Relaxed structures: RbScTe2

Biaxial strain was applied to RbScTe2 in the (0001) plane. Positive strain is tensile. Indices refer to the conventional cell of the ordered crystal (P63/mmc). The atoms and the rest of the lattice relaxed, so that the only stress is the imposed one.

RbScTe2 (P63/mmc), relaxed in LDA (GPAW):
{"group": "P6_3/mmc", "cell": {"a": 4.195, "c": 16.437}, "sites": [["Rb", "2c", "1/3", "2/3", 0.25], ["Sc", "2a", 0, 0, 0], ["Te", "4f", "1/3", "2/3", 0.5965]]}

RbScTe2 (P63/mmc), relaxed in MS2 (GPAW):
{"group": "P6_3/mmc", "cell": {"a": 4.318, "c": 16.89}, "sites": [["Rb", "2c", "1/3", "2/3", 0.25], ["Sc", "2a", 0, 0, 0], ["Te", "4f", "1/3", "2/3", 0.5946]]}

RbScTe2 (P63/mmc), -0.8% biaxial strain in the (0001) plane, relaxed in r2SCAN (our DFT code):
{"group": "P6_3/mmc", "cell": {"a": 4.292, "c": 17.004}, "sites": [["Rb", "2c", "1/3", "2/3", 0.25], ["Sc", "2a", 0, 0, 0], ["Te", "4f", "1/3", "2/3", 0.5952]]}

RbScTe2 (P63/mmc), -0.8% biaxial strain in the (0001) plane, relaxed in PBEsol (our DFT code):
{"group": "P6_3/mmc", "cell": {"a": 4.223, "c": 16.801}, "sites": [["Rb", "2c", "1/3", "2/3", 0.25], ["Sc", "2a", 0, 0, 0], ["Te", "4f", "1/3", "2/3", 0.5959]]}

RbScTe2 (P63/mmc), -0.8% biaxial strain in the (0001) plane, relaxed in LDA (GPAW):
{"group": "P6_3/mmc", "cell": {"a": 4.162, "c": 16.532}, "sites": [["Rb", "2c", "1/3", "2/3", 0.25], ["Sc", "2a", 0, 0, 0], ["Te", "4f", "1/3", "2/3", 0.5968]]}

RbScTe2 (P63/mmc), -0.8% biaxial strain in the (0001) plane, relaxed in MS2 (GPAW):
{"group": "P6_3/mmc", "cell": {"a": 4.283, "c": 16.979}, "sites": [["Rb", "2c", "1/3", "2/3", 0.25], ["Sc", "2a", 0, 0, 0], ["Te", "4f", "1/3", "2/3", 0.5949]]}

RbScTe2 (P63/mmc), +0.8% biaxial strain in the (0001) plane, relaxed in r2SCAN (our DFT code):
{"group": "P6_3/mmc", "cell": {"a": 4.362, "c": 16.832}, "sites": [["Rb", "2c", "1/3", "2/3", 0.25], ["Sc", "2a", 0, 0, 0], ["Te", "4f", "1/3", "2/3", 0.5947]]}

RbScTe2 (P63/mmc), +0.8% biaxial strain in the (0001) plane, relaxed in PBEsol (our DFT code):
{"group": "P6_3/mmc", "cell": {"a": 4.291, "c": 16.621}, "sites": [["Rb", "2c", "1/3", "2/3", 0.25], ["Sc", "2a", 0, 0, 0], ["Te", "4f", "1/3", "2/3", 0.5953]]}

RbScTe2 (P63/mmc), +0.8% biaxial strain in the (0001) plane, relaxed in LDA (GPAW):
{"group": "P6_3/mmc", "cell": {"a": 4.229, "c": 16.342}, "sites": [["Rb", "2c", "1/3", "2/3", 0.25], ["Sc", "2a", 0, 0, 0], ["Te", "4f", "1/3", "2/3", 0.5962]]}

RbScTe2 (P63/mmc), +0.8% biaxial strain in the (0001) plane, relaxed in MS2 (GPAW):
{"group": "P6_3/mmc", "cell": {"a": 4.352, "c": 16.801}, "sites": [["Rb", "2c", "1/3", "2/3", 0.25], ["Sc", "2a", 0, 0, 0], ["Te", "4f", "1/3", "2/3", 0.5943]]}

RbScTe2 (P63/mmc), +1.6% biaxial strain in the (0001) plane, relaxed in r2SCAN (our DFT code):
{"group": "P6_3/mmc", "cell": {"a": 4.396, "c": 16.746}, "sites": [["Rb", "2c", "1/3", "2/3", 0.25], ["Sc", "2a", 0, 0, 0], ["Te", "4f", "1/3", "2/3", 0.5944]]}

RbScTe2 (P63/mmc), +1.6% biaxial strain in the (0001) plane, relaxed in PBEsol (our DFT code):
{"group": "P6_3/mmc", "cell": {"a": 4.325, "c": 16.53}, "sites": [["Rb", "2c", "1/3", "2/3", 0.25], ["Sc", "2a", 0, 0, 0], ["Te", "4f", "1/3", "2/3", 0.595]]}

RbScTe2 (P63/mmc), +1.6% biaxial strain in the (0001) plane, relaxed in LDA (GPAW):
{"group": "P6_3/mmc", "cell": {"a": 4.262, "c": 16.247}, "sites": [["Rb", "2c", "1/3", "2/3", 0.25], ["Sc", "2a", 0, 0, 0], ["Te", "4f", "1/3", "2/3", 0.5959]]}

RbScTe2 (P63/mmc), +1.6% biaxial strain in the (0001) plane, relaxed in MS2 (GPAW):
{"group": "P6_3/mmc", "cell": {"a": 4.387, "c": 16.712}, "sites": [["Rb", "2c", "1/3", "2/3", 0.25], ["Sc", "2a", 0, 0, 0], ["Te", "4f", "1/3", "2/3", 0.5939]]}

RbScTe2 (P63/mmc), +1.6% biaxial strain in the (0001) plane, other dimensions held, relaxed in r2SCAN (our DFT code):
{"group": "P6_3/mmc", "cell": {"a": 4.396, "c": 16.918}, "sites": [["Rb", "2c", "1/3", "2/3", 0.25], ["Sc", "2a", 0, 0, 0], ["Te", "4f", "1/3", "2/3", 0.5939]]}

RbScTe2 (P63/mmc), +1.6% biaxial strain in the (0001) plane, other dimensions held, relaxed in PBEsol (our DFT code):
{"group": "P6_3/mmc", "cell": {"a": 4.325, "c": 16.711}, "sites": [["Rb", "2c", "1/3", "2/3", 0.25], ["Sc", "2a", 0, 0, 0], ["Te", "4f", "1/3", "2/3", 0.5945]]}

RbScTe2 (P63/mmc), +1.6% biaxial strain in the (0001) plane, other dimensions held, relaxed in LDA (GPAW):
{"group": "P6_3/mmc", "cell": {"a": 4.262, "c": 16.437}, "sites": [["Rb", "2c", "1/3", "2/3", 0.25], ["Sc", "2a", 0, 0, 0], ["Te", "4f", "1/3", "2/3", 0.5954]]}

RbScTe2 (P63/mmc), +1.6% biaxial strain in the (0001) plane, other dimensions held, relaxed in MS2 (GPAW):
{"group": "P6_3/mmc", "cell": {"a": 4.387, "c": 16.89}, "sites": [["Rb", "2c", "1/3", "2/3", 0.25], ["Sc", "2a", 0, 0, 0], ["Te", "4f", "1/3", "2/3", 0.5935]]}
